Cu6PtNi (P-6m2)

Cu6PtNi was derived from Co6PtNi (P-6m2; itself made from Co3Ni by substitution) by replacing Co by Fe, then replacing Fe by Cu.

How was it computed?
We optimised the atoms and lattice with plane-wave r2SCAN in VASP, keeping the symmetry. We then ran revTPSS (VASP) on the result. For comparison we relaxed it with PBEsol (VASP) and the machine-learned potential PET-OMat-S.

Computing times, on virtual CPUs of a shared AMD EPYC server
Method | k-points | One run
r2SCAN (VASP) | 8×8×9 | 2.5 min on 6 CPUs
PBEsol (VASP) | 8×8×9 | 2 min on 2 CPUs
revTPSS (VASP) | 8×8×9 | 3.2 min on 4 CPUs
PET-OMat-S | n/a | under 1 s on 1 CPU
One run is the wall time to compute the 8-atom cell from scratch, at fixed geometry with those k-points, plus any analysis of its bands, orbitals and charges, which differs between methods.

The properties listed below are for a state with no moment on Ni. The density of states is a broadened average over interpolated bands, and can be 20% or more from the value at the Fermi level itself.

What does the calculation predict?
Property | r2SCAN | PBEsol | PET-OMat-S | revTPSS
Formation energy (eV/atom) | −0.039 | −0.034 | −0.043 | n/a
Volume per atom (Å³) | 11.94 | 11.79 | 12.25 | n/a
Bulk modulus (GPa) | n/a | n/a | 160 | n/a
Density of states within 0.4 eV of E_F (states/eV per atom) | 0.53 | 0.58 | n/a | 0.58

It has no band gap in r2SCAN, and the states at the Fermi level are mainly Cu d and Ni d.

What is known of its stability?
At 0 K, PET-OMat-S finds no imaginary vibration in a supercell of 64 atoms.

Where are the atoms?
{"space_group": "P-6m2 (No. 187)", "abc_angstrom": [5.139, 5.139, 4.177], "angles": [90, 90, 120], "sites": [["Cu", "3j", 0.1627, 0.3255, 0], ["Cu", "3k", 0.3364, 0.1682, 0.5], ["Ni", "1e", 0.6667, 0.3333, 0], ["Pt", "1d", 0.3333, 0.6667, 0.5]]}